Relaxed structures: CsLaNF

Films of CsLaNF with (11-20) faces were cut to different thicknesses. Each has the bulk's composition, and bare surfaces. Indices refer to the conventional cell of the ordered crystal (R3m). The in-plane lattice was held at the bulk's, and all atoms relaxed.

The (11-20) surface of CsLaNF (R3m), 3.9 Å film, relaxed in PBE (VASP):
8
Lattice="7.5066 0.0012 0 -1.9804 6.3761 0 0 0 14.928" pbc="T T F"
Cs -0.746 2.819 6.178
La 3.507 0.152 6.725
F 3.717 4.985 6.857
N 1.811 1.61 7.136
N 0.821 4.798 7.792
F 4.707 1.797 8.071
La 2.517 3.34 8.203
Cs -1.736 6.007 8.75

The (11-20) surface of CsLaNF (R3m), 5.8 Å film, relaxed in PBE (VASP):
12
Lattice="7.5066 0.0012 0 -1.9804 6.3761 0 0 0 16.856" pbc="T T F"
Cs -0.264 2.163 4.954
F 5.627 0.061 5.637
N 1.827 1.439 6.647
La 1.446 6.301 6.599
F 4.38 1.362 8.428
La 2.245 2.817 8.428
N 1.126 4.961 8.428
Cs 5.371 6.006 8.428
N 1.827 1.439 10.209
La 1.446 6.301 10.257
F 5.627 0.061 11.219
Cs -0.264 2.163 11.902

The (11-20) surface of CsLaNF (R3m), 7.7 Å film, relaxed in PBE (VASP):
16
Lattice="7.5066 0.0012 0 -1.9804 6.3761 0 0 0 18.7841" pbc="T T F"
Cs -0.655 2.629 5.777
F 3.601 4.948 6.645
La 3.474 0.083 6.681
N 1.795 1.618 6.841
F 4.777 1.755 7.907
La 2.502 3.195 8.267
N 1.035 5.137 8.357
Cs 5.577 6.144 8.48
Cs 6.568 2.956 10.304
N 2.025 1.949 10.427
La 3.492 0.007 10.517
F 3.786 4.943 10.877
N 0.804 4.806 11.943
F 4.591 1.76 12.139
La 2.484 3.271 12.103
Cs -1.645 5.817 13.007
